Crystal record: Nb4P5 (I4/m)

Nb4P5 was built from Nb4N5 (I4/m) by replacing N by P.

Structure relaxed by r2SCAN in the program VASP. Relaxed separately: PBEsol (VASP) and the machine-learned potential MACE-MPA-0.

Computing times, on virtual CPUs of a shared Intel Xeon server
Method | k-points | One run
r2SCAN (VASP) | 9×9×9 | not given
r2SCAN (GPAW) | 9×9×9 | 12 min on 8 CPUs
PBEsol (VASP) | 9×9×9 | not given
r2SCAN-L (VASP) | 9×9×9 | not given
MACE-MPA-0 | n/a | under 1 s on 1 CPU
PBEsol+DMFT (w2dynamics) | 8×8×8 | not given
One run is the wall time to compute the 9-atom cell from scratch, at fixed geometry with those k-points, plus any analysis of its bands, orbitals and charges, which differs between methods. DMFT's k-points and times are for primitive cells, which can have fewer atoms, and one run covers its bands and all the iterations of its loop.

The formation energy's elemental references include orthorhombic P. The density of states is a broadened average over interpolated bands, and can be 20% or more from the value at the Fermi level itself.

The crystal is tetragonal, I4/m (No. 87), with a = 7.870 Å, c = 4.983 Å. Its sites are P 2a (0, 0, 0), 8h (0.407, 0.222, 0); Nb 8h (0.086, 0.305, 0).

Method | Formation energy (eV/atom) | Volume per atom (Å³) | Bulk modulus (GPa) | Density of states at E_F (states/eV per atom)
r2SCAN | −0.703 | 17.14 | n/a | 0.52
PBEsol | −0.685 | 16.51 | n/a | 0.55
MACE-MPA-0 | −0.590 | 16.73 | 116 | n/a

It has no band gap in r2SCAN, and the states at the Fermi level are mainly Nb d. Dynamical mean-field theory (PBEsol+DMFT in w2dynamics; U = 3.1 eV and J = 0.48 eV on Nb d; a static U of 2 eV on P p) describes the paramagnet at 600 K. Such results depend on U and J, and some true Mott insulators stay metals. The paramagnet is a Fermi liquid. It has a mass enhancement of 1.1 and no large unscreened d moment.

At 0 K, MACE-MPA-0 finds no imaginary vibration in a supercell of 72 atoms.